Relaxed structures: CaO

Biaxial strain was applied to CaO in the (111) plane. Positive strain is tensile. The atoms and the rest of the lattice relaxed, so that the only stress is the imposed one.

CaO (Fm-3m), relaxed in AM05 (ABINIT):
{"group": "Fm-3m", "cell": {"a": 4.777}, "sites": [["Ca", "4a", 0, 0, 0], ["O", "4b", 0, 0, 0.5]]}

CaO (Fm-3m), relaxed in MS0 (VASP):
{"group": "Fm-3m", "cell": {"a": 4.829}, "sites": [["Ca", "4a", 0, 0, 0], ["O", "4b", 0, 0, 0.5]]}

CaO (Fm-3m), -1% biaxial strain in the (111) plane, relaxed in r2SCAN (VASP):
{"group": "R-3m", "cell": {"a": 3.367, "c": 8.378}, "sites": [["Ca", "3a", 0, 0, 0], ["O", "3b", 0, 0, 0.5]]}

CaO (Fm-3m), -1% biaxial strain in the (111) plane, relaxed in PBEsol (VASP):
{"group": "R-3m", "cell": {"a": 3.343, "c": 8.321}, "sites": [["Ca", "3a", 0, 0, 0], ["O", "3b", 0, 0, 0.5]]}

CaO (Fm-3m), -1% biaxial strain in the (111) plane, relaxed in AM05 (ABINIT):
{"group": "R-3m", "cell": {"a": 3.344, "c": 8.32}, "sites": [["Ca", "3a", 0, 0, 0], ["O", "3b", 0, 0, 0.5]]}

CaO (Fm-3m), -1% biaxial strain in the (111) plane, relaxed in MS0 (VASP):
{"group": "R-3m", "cell": {"a": 3.381, "c": 8.41}, "sites": [["Ca", "3a", 0, 0, 0], ["O", "3b", 0, 0, 0.5]]}

CaO (Fm-3m), -2% biaxial strain in the (111) plane, relaxed in r2SCAN (VASP):
{"group": "R-3m", "cell": {"a": 3.333, "c": 8.427}, "sites": [["Ca", "3a", 0, 0, 0], ["O", "3b", 0, 0, 0.5]]}

CaO (Fm-3m), -2% biaxial strain in the (111) plane, relaxed in PBEsol (VASP):
{"group": "R-3m", "cell": {"a": 3.31, "c": 8.37}, "sites": [["Ca", "3a", 0, 0, 0], ["O", "3b", 0, 0, 0.5]]}

CaO (Fm-3m), -2% biaxial strain in the (111) plane, relaxed in AM05 (ABINIT):
{"group": "R-3m", "cell": {"a": 3.31, "c": 8.366}, "sites": [["Ca", "3a", 0, 0, 0], ["O", "3b", 0, 0, 0.5]]}

CaO (Fm-3m), -2% biaxial strain in the (111) plane, relaxed in MS0 (VASP):
{"group": "R-3m", "cell": {"a": 3.346, "c": 8.458}, "sites": [["Ca", "3a", 0, 0, 0], ["O", "3b", 0, 0, 0.5]]}

CaO (Fm-3m), -3% biaxial strain in the (111) plane, relaxed in r2SCAN (VASP):
{"group": "R-3m", "cell": {"a": 3.299, "c": 8.476}, "sites": [["Ca", "3a", 0, 0, 0], ["O", "3b", 0, 0, 0.5]]}

CaO (Fm-3m), -3% biaxial strain in the (111) plane, relaxed in PBEsol (VASP):
{"group": "R-3m", "cell": {"a": 3.276, "c": 8.419}, "sites": [["Ca", "3a", 0, 0, 0], ["O", "3b", 0, 0, 0.5]]}

CaO (Fm-3m), -3% biaxial strain in the (111) plane, relaxed in AM05 (ABINIT):
{"group": "R-3m", "cell": {"a": 3.276, "c": 8.412}, "sites": [["Ca", "3a", 0, 0, 0], ["O", "3b", 0, 0, 0.5]]}

CaO (Fm-3m), -3% biaxial strain in the (111) plane, relaxed in MS0 (VASP):
{"group": "R-3m", "cell": {"a": 3.312, "c": 8.507}, "sites": [["Ca", "3a", 0, 0, 0], ["O", "3b", 0, 0, 0.5]]}

CaO (Fm-3m), -3% biaxial strain in the (111) plane, other dimensions held, relaxed in r2SCAN (VASP):
{"group": "R-3m", "cell": {"a": 3.299, "c": 8.33}, "sites": [["Ca", "3a", 0, 0, 0], ["O", "3b", 0, 0, 0.5]]}

CaO (Fm-3m), -3% biaxial strain in the (111) plane, other dimensions held, relaxed in PBEsol (VASP):
{"group": "R-3m", "cell": {"a": 3.276, "c": 8.272}, "sites": [["Ca", "3a", 0, 0, 0], ["O", "3b", 0, 0, 0.5]]}

CaO (Fm-3m), -3% biaxial strain in the (111) plane, other dimensions held, relaxed in AM05 (ABINIT):
{"group": "R-3m", "cell": {"a": 3.276, "c": 8.274}, "sites": [["Ca", "3a", 0, 0, 0], ["O", "3b", 0, 0, 0.5]]}

CaO (Fm-3m), -3% biaxial strain in the (111) plane, other dimensions held, relaxed in MS0 (VASP):
{"group": "R-3m", "cell": {"a": 3.312, "c": 8.364}, "sites": [["Ca", "3a", 0, 0, 0], ["O", "3b", 0, 0, 0.5]]}
